Relaxed structures: InAl5N6

In InAl5N6, every In atom was replaced by Sc, Ga or Y. Each began in the structure of InAl5N6, and the atoms and the lattice relaxed within its symmetry.

YAl5N6 (P3m1), relaxed in PBEsol (VASP):
{"group": "P3m1", "cell": {"a": 3.199, "c": 15.6}, "sites": [["Al", "1a", 0, 0, 0.5092], ["Al", "1a", 0, 0, 0.8237], ["Al", "1c", "2/3", "1/3", 0.3523], ["Al", "1c", "2/3", "1/3", 0.6665], ["Al", "1c", "2/3", "1/3", 0.9805], ["N", "1a", 0, 0, 0.0174], ["N", "1a", 0, 0, 0.3871], ["N", "1a", 0, 0, 0.7016], ["N", "1c", "2/3", "1/3", 0.2316], ["N", "1c", "2/3", "1/3", 0.5444], ["N", "1c", "2/3", "1/3", 0.8585], ["Y", "1a", 0, 0, 0.1671]]}
